Relaxed structures: PtNi3

The amount of Cu in PtNi3 was varied, by putting it in place of one Ni atom (next to 8 Ni and 4 Pt) in cells of 32, 16 and 8 atoms. In each cell the atoms and the lattice relaxed.

Cu substituting for Ni (next to 8 Ni and 4 Pt) in PtNi3 (Cmmm), 4.17% Cu, spin-polarized, relaxed in PBEsol:
{"group": "C2/m", "cell": {"a": 10.198, "b": 10.446, "c": 8.724, "beta": 125.77}, "sites": [["Cu", "2d", 0, 0.5, 0.5], ["Ni", "2a", 0, 0, 0], ["Ni", "2b", 0, 0.5, 0], ["Ni", "2c", 0, 0, 0.5], ["Ni", "4e", 0.25, 0.25, 0], ["Ni", "4f", 0.25, 0.25, 0.5], ["Ni", "4g", 0, 0.25, 0], ["Ni", "4h", 0, 0.2486, 0.5], ["Ni", "4i", 0.2488, 0, 0.5004], ["Ni", "4i", 0.2498, 0.5, 0.9994], ["Ni", "8j", 0.2488, 0.126, 0.2484], ["Ni", "8j", 0.25, 0.3751, 0.2496], ["Pt", "8j", 0, 0.3746, 0.2493], ["Pt", "8j", 0, 0.1249, 0.7503]]}

Cu substituting for Ni (next to 8 Ni and 4 Pt) in PtNi3 (Cmmm), 8.33% Cu, spin-polarized, relaxed in PBEsol:
{"group": "C2/m", "cell": {"a": 10.202, "b": 5.219, "c": 8.738, "beta": 125.71}, "sites": [["Cu", "2a", 0, 0, 0], ["Ni", "2b", 0, 0.5, 0], ["Ni", "2c", 0, 0, 0.5], ["Ni", "2d", 0, 0.5, 0.5], ["Ni", "4i", 0.2488, 0.5, 0.0004], ["Ni", "4i", 0.2496, 0, 0.4993], ["Ni", "8j", 0.2487, 0.248, 0.7479], ["Pt", "8j", 0, 0.2507, 0.2511]]}

Cu substituting for Ni (next to 8 Ni and 4 Pt) in PtNi3 (Cmmm), 16.7% Cu, spin-polarized, relaxed in PBEsol:
8
Lattice="-2.5547 3.5527 -2.615 2.5547 -3.5527 -2.615 -2.5531 -3.5516 -2.615" pbc="T T T"
Ni -1.277 -1.776 -3.923
Pt 0.001 -3.552 -2.615
Pt -2.554 0.001 -2.615
Ni 0 0 -2.615
Cu -1.277 -1.776 -1.308
Ni 1.277 -1.776 -1.308
Ni -1.277 1.776 -1.308
Ni 0 0 0
